Relaxed structures: Sn3Ge3S2Se2Te2

In Sn3Ge3S2Se2Te2, every Sn atom was replaced by Cd or Pb. Each began in the structure of Sn3Ge3S2Se2Te2, and the atoms and the lattice relaxed within its symmetry.

Sn3Ge3S2Se2Te2 (Cm), relaxed in optB86b-vdW (VASP):
{"group": "Cm", "cell": {"a": 21.472, "b": 4.152, "c": 7.426, "beta": 109.41}, "sites": [["Ge", "2a", 0.0122, 0.5, 0.5084], ["Ge", "2a", 0.1641, 0.5, 0.9799], ["Ge", "2a", 0.3267, 0.5, 0.4836], ["S", "2a", 0.0831, 0.5, 0.2957], ["S", "2a", 0.0957, 0, 0.7944], ["Se", "2a", 0.2453, 0.5, 0.7804], ["Se", "2a", 0.2504, 0, 0.2782], ["Sn", "2a", 0.0114, 0, 0.0054], ["Sn", "2a", 0.1618, 0, 0.4983], ["Sn", "2a", 0.3278, 0, 0.0039], ["Te", "2a", 0.4171, 0, 0.7622], ["Te", "2a", 0.4253, 0.5, 0.2986]]}

Sn3Ge3S2Se2Te2 (Cm), relaxed in SG4 (VASP):
{"group": "Cm", "cell": {"a": 21.101, "b": 4.088, "c": 7.219, "beta": 109.76}, "sites": [["Ge", "2a", 0.0145, 0.5, 0.5177], ["Ge", "2a", 0.1651, 0.5, 0.9859], ["Ge", "2a", 0.3271, 0.5, 0.4868], ["S", "2a", 0.0821, 0.5, 0.2893], ["S", "2a", 0.0948, 0, 0.7899], ["Se", "2a", 0.2448, 0.5, 0.7762], ["Se", "2a", 0.2477, 0, 0.2695], ["Sn", "2a", 0.0122, 0, 0.0099], ["Sn", "2a", 0.1619, 0, 0.5012], ["Sn", "2a", 0.329, 0, 0.0087], ["Te", "2a", 0.4156, 0, 0.7536], ["Te", "2a", 0.4261, 0.5, 0.3004]]}

Sn3Ge3S2Se2Te2 (Cm), relaxed in r2SCAN (GPAW) (doubtful: it relaxed to a cell whose proportions differ from the given one's by over 8%):
{"group": "Cm", "cell": {"a": 20.942, "b": 4.087, "c": 8.098, "beta": 108.74}, "sites": [["Ge", "2a", 0.0071, 0.5, 0.506], ["Ge", "2a", 0.1562, 0.5, 0.948], ["Ge", "2a", 0.3227, 0.5, 0.4466], ["S", "2a", 0.0875, 0.5, 0.3507], ["S", "2a", 0.0961, 0, 0.7723], ["Se", "2a", 0.2479, 0.5, 0.8135], ["Se", "2a", 0.2531, 0, 0.2697], ["Sn", "2a", 0.0119, 0, 0.9775], ["Sn", "2a", 0.1645, 0, 0.5116], ["Sn", "2a", 0.3277, 0, 0.0142], ["Te", "2a", 0.4198, 0, 0.7781], ["Te", "2a", 0.4268, 0.5, 0.3008]]}

Sn3Ge3S2Se2Te2 (Cm), relaxed in optB88-vdW (SIESTA):
{"group": "Cm", "cell": {"a": 21.793, "b": 4.211, "c": 7.611, "beta": 109.28}, "sites": [["Ge", "2a", 0.0116, 0.5, 0.5054], ["Ge", "2a", 0.1635, 0.5, 0.9772], ["Ge", "2a", 0.3267, 0.5, 0.4808], ["S", "2a", 0.0826, 0.5, 0.2975], ["S", "2a", 0.0958, 0, 0.7961], ["Se", "2a", 0.2452, 0.5, 0.7836], ["Se", "2a", 0.2516, 0, 0.282], ["Sn", "2a", 0.0106, 0, 0.0026], ["Sn", "2a", 0.162, 0, 0.4959], ["Sn", "2a", 0.3284, 0, 0.0011], ["Te", "2a", 0.4175, 0, 0.7648], ["Te", "2a", 0.4254, 0.5, 0.3018]]}

Cd3Ge3S2Se2Te2 (Cm), relaxed in SG4 (VASP):
{"group": "Cm", "cell": {"a": 20.614, "b": 3.995, "c": 6.904, "beta": 109.1}, "sites": [["Cd", "2a", 0.0161, 0, 0.0141], ["Cd", "2a", 0.1639, 0, 0.828], ["Cd", "2a", 0.327, 0, 0.6503], ["Ge", "2a", 0.0133, 0.5, 0.4996], ["Ge", "2a", 0.1658, 0.5, 0.3345], ["Ge", "2a", 0.331, 0.5, 0.1594], ["S", "2a", 0.0824, 0.5, 0.8814], ["S", "2a", 0.0914, 0, 0.4076], ["Se", "2a", 0.2423, 0.5, 0.7187], ["Se", "2a", 0.2478, 0, 0.2341], ["Te", "2a", 0.4176, 0, 0.0652], ["Te", "2a", 0.4223, 0.5, 0.5601]]}

Cd3Ge3S2Se2Te2 (Cm), relaxed in r2SCAN (GPAW):
{"group": "Cm", "cell": {"a": 21.001, "b": 4.038, "c": 7.132, "beta": 108.15}, "sites": [["Cd", "2a", 0.0128, 0, 0.0017], ["Cd", "2a", 0.1618, 0, 0.4781], ["Cd", "2a", 0.3177, 0, 0.9819], ["Ge", "2a", 0.0084, 0.5, 0.5103], ["Ge", "2a", 0.1637, 0.5, 0.9804], ["Ge", "2a", 0.3335, 0.5, 0.502], ["S", "2a", 0.0819, 0.5, 0.2964], ["S", "2a", 0.0985, 0, 0.8045], ["Se", "2a", 0.2375, 0.5, 0.7563], ["Se", "2a", 0.2608, 0, 0.2841], ["Te", "2a", 0.4186, 0, 0.7967], ["Te", "2a", 0.4257, 0.5, 0.2967]]}

Cd3Ge3S2Se2Te2 (Cm), relaxed in optB88-vdW (SIESTA):
{"group": "Cm", "cell": {"a": 21.23, "b": 4.09, "c": 7.13, "beta": 109.56}, "sites": [["Cd", "2a", 0.0171, 0, 0.0139], ["Cd", "2a", 0.1621, 0, 0.492], ["Cd", "2a", 0.3226, 0, 0.9934], ["Ge", "2a", 0.0089, 0.5, 0.5162], ["Ge", "2a", 0.1648, 0.5, 0.9922], ["Ge", "2a", 0.3327, 0.5, 0.5056], ["S", "2a", 0.0829, 0.5, 0.2858], ["S", "2a", 0.0942, 0, 0.7834], ["Se", "2a", 0.2409, 0.5, 0.762], ["Se", "2a", 0.253, 0, 0.2737], ["Te", "2a", 0.4203, 0, 0.7892], ["Te", "2a", 0.4214, 0.5, 0.2817]]}

Pb3Ge3S2Se2Te2 (Cm), unstable to distortion according to a learned potential, relaxed in optB86b-vdW (VASP):
{"group": "Cm", "cell": {"a": 21.863, "b": 4.199, "c": 7.581, "beta": 109.87}, "sites": [["Ge", "2a", 0.0137, 0.5, 0.5138], ["Ge", "2a", 0.1649, 0.5, 0.9736], ["Ge", "2a", 0.3267, 0.5, 0.4788], ["Pb", "2a", 0.0102, 0, 0.002], ["Pb", "2a", 0.1629, 0, 0.4975], ["Pb", "2a", 0.3306, 0, 0.0082], ["S", "2a", 0.0774, 0.5, 0.2991], ["S", "2a", 0.0978, 0, 0.7936], ["Se", "2a", 0.2433, 0.5, 0.782], ["Se", "2a", 0.2524, 0, 0.2771], ["Te", "2a", 0.4143, 0, 0.7527], ["Te", "2a", 0.4268, 0.5, 0.3105]]}

Pb3Ge3S2Se2Te2 (Cm), unstable to distortion according to a learned potential, relaxed in SG4 (VASP):
{"group": "Cm", "cell": {"a": 21.472, "b": 4.139, "c": 7.45, "beta": 110.09}, "sites": [["Ge", "2a", 0.0164, 0.5, 0.5063], ["Ge", "2a", 0.166, 0.5, 0.3581], ["Ge", "2a", 0.3264, 0.5, 0.1776], ["Pb", "2a", 0.0098, 0, 0.0179], ["Pb", "2a", 0.1634, 0, 0.8293], ["Pb", "2a", 0.3329, 0, 0.6521], ["S", "2a", 0.0755, 0.5, 0.8495], ["S", "2a", 0.0966, 0, 0.4049], ["Se", "2a", 0.2435, 0.5, 0.7046], ["Se", "2a", 0.2503, 0, 0.2331], ["Te", "2a", 0.4121, 0, 0.0803], ["Te", "2a", 0.4282, 0.5, 0.5393]]}

Pb3Ge3S2Se2Te2 (Cm), unstable to distortion according to a learned potential, relaxed in r2SCAN (GPAW):
{"group": "Cm", "cell": {"a": 21.768, "b": 4.17, "c": 7.884, "beta": 109.17}, "sites": [["Ge", "2a", 0.009, 0.5, 0.4995], ["Ge", "2a", 0.1605, 0.5, 0.9544], ["Ge", "2a", 0.3283, 0.5, 0.4722], ["Pb", "2a", 0.0108, 0, 0.9921], ["Pb", "2a", 0.1624, 0, 0.4964], ["Pb", "2a", 0.3281, 0, 0.003], ["S", "2a", 0.0776, 0.5, 0.3184], ["S", "2a", 0.0995, 0, 0.7903], ["Se", "2a", 0.242, 0.5, 0.7907], ["Se", "2a", 0.2594, 0, 0.2945], ["Te", "2a", 0.4174, 0, 0.7692], ["Te", "2a", 0.4259, 0.5, 0.3081]]}

Pb3Ge3S2Se2Te2 (Cm), unstable to distortion according to a learned potential, relaxed in HSE06 (our DFT code):
{"group": "Cm", "cell": {"a": 21.855, "b": 4.17, "c": 7.852, "beta": 109.27}, "sites": [["Ge", "2a", 0.0097, 0.5, 0.5023], ["Ge", "2a", 0.161, 0.5, 0.9537], ["Ge", "2a", 0.3284, 0.5, 0.4717], ["Pb", "2a", 0.01, 0, 0.992], ["Pb", "2a", 0.1621, 0, 0.4974], ["Pb", "2a", 0.3284, 0, 0.0044], ["S", "2a", 0.0771, 0.5, 0.3192], ["S", "2a", 0.0994, 0, 0.7887], ["Se", "2a", 0.242, 0.5, 0.7895], ["Se", "2a", 0.2599, 0, 0.2941], ["Te", "2a", 0.4171, 0, 0.7681], ["Te", "2a", 0.426, 0.5, 0.3079]]}

Pb3Ge3S2Se2Te2 (Cm), unstable to distortion according to a learned potential, relaxed in optB88-vdW (SIESTA):
{"group": "Cm", "cell": {"a": 22.155, "b": 4.257, "c": 7.722, "beta": 109.94}, "sites": [["Ge", "2a", 0.0135, 0.5, 0.5119], ["Ge", "2a", 0.1646, 0.5, 0.9728], ["Ge", "2a", 0.3271, 0.5, 0.4781], ["Pb", "2a", 0.0101, 0, 0.0006], ["Pb", "2a", 0.1632, 0, 0.496], ["Pb", "2a", 0.3309, 0, 0.006], ["S", "2a", 0.0772, 0.5, 0.2994], ["S", "2a", 0.0975, 0, 0.7939], ["Se", "2a", 0.2429, 0.5, 0.7835], ["Se", "2a", 0.2529, 0, 0.2797], ["Te", "2a", 0.4145, 0, 0.756], ["Te", "2a", 0.4266, 0.5, 0.3111]]}

Pb3Ge3S2Se2Te2 (Cm), held on the lattice of Sn3Ge3S2Se2Te2, relaxed in PBEsol (our DFT code) (doubtful):
{"group": "Cm", "cell": {"a": 21.213, "b": 4.104, "c": 7.319, "beta": 109.54}, "sites": [["Ge", "2a", 0.0163, 0.5, 0.523], ["Ge", "2a", 0.1657, 0.5, 0.9824], ["Ge", "2a", 0.3253, 0.5, 0.4816], ["Pb", "2a", 0.0091, 0, 0.0047], ["Pb", "2a", 0.1631, 0, 0.4991], ["Pb", "2a", 0.3327, 0, 0.0122], ["S", "2a", 0.0779, 0.5, 0.2903], ["S", "2a", 0.0967, 0, 0.7928], ["Se", "2a", 0.2445, 0.5, 0.7806], ["Se", "2a", 0.2492, 0, 0.2668], ["Te", "2a", 0.4124, 0, 0.7394], ["Te", "2a", 0.4282, 0.5, 0.316]]}

Pb3Ge3S2Se2Te2 (Cm), held on the lattice of Sn3Ge3S2Se2Te2, relaxed in SG4 (VASP):
{"group": "Cm", "cell": {"a": 21.098, "b": 4.088, "c": 7.22, "beta": 109.76}, "sites": [["Ge", "2a", 0.0191, 0.5, 0.5322], ["Ge", "2a", 0.1667, 0.5, 0.9884], ["Ge", "2a", 0.3247, 0.5, 0.4816], ["Pb", "2a", 0.0087, 0, 0.0069], ["Pb", "2a", 0.1637, 0, 0.502], ["Pb", "2a", 0.3348, 0, 0.0176], ["S", "2a", 0.0779, 0.5, 0.2862], ["S", "2a", 0.0947, 0, 0.7876], ["Se", "2a", 0.2451, 0.5, 0.7802], ["Se", "2a", 0.2458, 0, 0.2561], ["Te", "2a", 0.4107, 0, 0.7315], ["Te", "2a", 0.4291, 0.5, 0.3189]]}

Pb3Ge3S2Se2Te2 (Cm), held on the lattice of Sn3Ge3S2Se2Te2, relaxed in r2SCAN (GPAW) (doubtful: it relaxed to a cell whose proportions differ from the given one's by over 8%):
{"group": "Cm", "cell": {"a": 20.941, "b": 4.087, "c": 8.096, "beta": 108.73}, "sites": [["Ge", "2a", 0.01, 0.5, 0.508], ["Ge", "2a", 0.1577, 0.5, 0.95], ["Ge", "2a", 0.3242, 0.5, 0.462], ["Pb", "2a", 0.012, 0, 0.9906], ["Pb", "2a", 0.1655, 0, 0.5002], ["Pb", "2a", 0.3305, 0, 0.0073], ["S", "2a", 0.0805, 0.5, 0.3263], ["S", "2a", 0.0968, 0, 0.7824], ["Se", "2a", 0.2444, 0.5, 0.8002], ["Se", "2a", 0.2551, 0, 0.2804], ["Te", "2a", 0.4175, 0, 0.7664], ["Te", "2a", 0.4269, 0.5, 0.3152]]}

Pb3Ge3S2Se2Te2 (Cm), held on the lattice of Sn3Ge3S2Se2Te2, relaxed in HSE06 (our DFT code) (doubtful: it relaxed to a cell whose proportions differ from the given one's by over 8%):
{"group": "Cm", "cell": {"a": 21.355, "b": 4.08, "c": 7.997, "beta": 109.0}, "sites": [["Ge", "2a", 0.0103, 0.5, 0.5087], ["Ge", "2a", 0.1596, 0.5, 0.9517], ["Ge", "2a", 0.3262, 0.5, 0.4661], ["Pb", "2a", 0.0114, 0, 0.9916], ["Pb", "2a", 0.1639, 0, 0.4984], ["Pb", "2a", 0.3299, 0, 0.0065], ["S", "2a", 0.0783, 0.5, 0.3239], ["S", "2a", 0.0975, 0, 0.7833], ["Se", "2a", 0.2432, 0.5, 0.7948], ["Se", "2a", 0.257, 0, 0.2847], ["Te", "2a", 0.4171, 0, 0.7666], ["Te", "2a", 0.4265, 0.5, 0.3127]]}

Pb3Ge3S2Se2Te2 (Cm), held on the lattice of Sn3Ge3S2Se2Te2, relaxed in optB88-vdW (SIESTA):
{"group": "Cm", "cell": {"a": 21.791, "b": 4.211, "c": 7.612, "beta": 109.28}, "sites": [["Ge", "2a", 0.1739, 0, 0.5183], ["Ge", "2a", 0.3356, 0, 0.0212], ["Ge", "2a", 0.486, 0, 0.4852], ["Pb", "2a", 0.1687, 0.5, 0.993], ["Pb", "2a", 0.3369, 0.5, 0.5029], ["Pb", "2a", 0.4906, 0.5, 0.9965], ["S", "2a", 0.4028, 0.5, 0.2053], ["S", "2a", 0.4215, 0, 0.7079], ["Se", "2a", 0.2483, 0.5, 0.7247], ["Se", "2a", 0.2561, 0, 0.2177], ["Te", "2a", 0.0729, 0, 0.6875], ["Te", "2a", 0.0856, 0.5, 0.2508]]}
